Relaxed structures: Sr2Zn4GaSn3

One point defect at a time was put into Sr2Zn4GaSn3: Zn vacancy (site 3 of 3); Sr vacancy; B interstitial. The perfect cell has 30 atoms. Its lattice was held, and the atoms relaxed.

Sr2Zn4GaSn3 (P-4m2), relaxed in PBEsol:
{"group": "P-4m2", "cell": {"a": 4.478, "c": 11.277}, "sites": [["Ga", "1c", 0.5, 0.5, 0.5], ["Sn", "1d", 0, 0, 0.5], ["Sn", "2g", 0, 0.5, 0.1361], ["Sr", "2g", 0, 0.5, 0.7482], ["Zn", "1a", 0, 0, 0], ["Zn", "1b", 0.5, 0.5, 0], ["Zn", "2g", 0, 0.5, 0.368]]}

A neutral Zn vacancy (site 3 of 3) in Sr2Zn4GaSn3 (P-4m2), 30-atom cell, relaxed in PBEsol:
29
Lattice="4.4782 4.4782 0 -8.9563 4.4782 0 0 0 11.2772" pbc="T T T"
Zn -4.478 4.478 0.001
Zn -2.239 6.717 0.017
Sn -6.724 4.497 1.527
Sn -2.233 4.459 1.527
Sn 2.239 4.478 1.531
Sr 0 2.239 2.831
Sr -4.47 6.732 2.828
Sr -0.008 6.703 2.828
Zn -6.756 4.479 4.17
Zn -2.2 4.477 4.17
Zn 2.239 4.478 4.199
Ga -2.288 2.218 5.628
Ga -6.668 6.739 5.628
Ga -2.239 6.717 5.626
Sn -4.478 4.478 5.652
Sn 0.025 0.268 5.805
Sn -0.025 4.21 5.805
Zn 0.024 6.642 7.123
Zn -4.502 6.793 7.123
Sr 2.239 4.478 8.441
Sr -6.664 4.447 8.464
Sr -2.292 4.509 8.464
Sn 0 2.239 9.407
Sn 0.035 6.67 9.798
Sn -4.513 6.765 9.798
Zn -0.008 0.165 11.229
Zn -2.073 2.225 11.227
Zn 2.073 2.254 11.227
Zn 0.008 4.313 11.229

A neutral Sr vacancy in Sr2Zn4GaSn3 (P-4m2), 30-atom cell, relaxed in PBEsol:
29
Lattice="4.4782 4.4782 0 -8.9563 4.4782 0 0 0 11.2772" pbc="T T T"
Zn -0.037 0.022 0.01
Zn -2.223 2.197 0.002
Zn 2.223 2.281 0.002
Zn -4.478 4.478 0.035
Zn 0.037 4.456 0.01
Zn -2.239 6.717 0.049
Sn -2.188 4.414 1.531
Sn -6.768 4.543 1.531
Sn 2.239 4.478 1.568
Sr -4.474 6.732 2.82
Sr -0.004 6.703 2.82
Zn -2.233 4.444 4.131
Zn -6.723 4.513 4.131
Zn 2.239 4.478 4.144
Sn 0.005 0.022 5.608
Ga -2.24 2.231 5.636
Ga 2.24 2.247 5.636
Sn -4.478 4.478 5.637
Sn -0.005 4.456 5.608
Ga -2.239 6.717 5.616
Zn 0 2.239 7.129
Zn -4.47 6.739 7.133
Zn -0.008 6.695 7.133
Sr 2.239 4.478 8.431
Sr -6.717 4.484 8.455
Sr -2.239 4.472 8.455
Sn 0 2.239 9.729
Sn -4.47 6.717 9.753
Sn -0.008 6.717 9.753

A neutral B interstitial in Sr2Zn4GaSn3 (P-4m2), 30-atom cell, relaxed in PBEsol:
31
Lattice="4.4782 4.4782 0 -8.9563 4.4782 0 0 0 11.2772" pbc="T T T"
Zn -1.908 6.702 0.041
Zn -4.66 4.346 0.07
Sn 1.955 4.557 1.412
Sn -6.978 4.475 1.465
Sn -2.465 4.504 1.553
Sr -0.22 2.257 2.649
Sr -4.673 6.702 2.697
Sr -0.183 6.761 2.891
Zn 2.059 4.691 4.006
Zn -7.003 4.23 4.065
Zn -2.413 4.502 4.211
Ga 1.885 2.224 4.842
Ga -2.196 2.245 5.636
Sn 4.225 4.374 5.636
Sn -0.093 4.455 5.631
Sn -4.77 4.665 5.641
Ga -2.22 6.704 5.704
B -6.06 6.658 6.611
Zn 0.51 2.174 7.069
Zn -4.322 2.326 7.052
Zn -4.168 6.757 7.399
Sr -2.074 4.447 8.405
Sr 2.423 4.462 8.465
Sr -6.527 4.475 8.584
Sn -4.253 2.197 9.69
Sn 0.238 2.235 9.721
Sn -4.168 6.65 9.982
Zn -2.057 2.32 11.179
Zn -0.263 4.477 11.238
Zn 4.237 4.501 11.26
Zn -6.549 6.75 11.269
